Relaxed structures: HfC

Films of HfC with (001) faces were cut to different thicknesses. Each has the bulk's composition, and bare surfaces. The in-plane lattice was held at the bulk's, and all atoms relaxed.

The (001) surface of HfC (Fm-3m), 4.7 Å film, relaxed in PBE (VASP):
4
Lattice="3.286 0 0 0 3.286 0 0 0 15.3295" pbc="T T F"
C 0 0 6.546
Hf 1.643 1.643 6.575
Hf 0 0 8.755
C 1.643 1.643 8.783

The (001) surface of HfC (Fm-3m), 9.3 Å film, relaxed in PBE (VASP):
8
Lattice="3.286 0 0 0 3.286 0 0 0 19.9884" pbc="T T F"
C 0 0 6.506
Hf 1.643 1.643 6.598
C 1.643 1.643 8.827
Hf 0 0 8.852
Hf 1.643 1.643 11.136
C 0 0 11.161
Hf 0 0 13.39
C 1.643 1.643 13.483
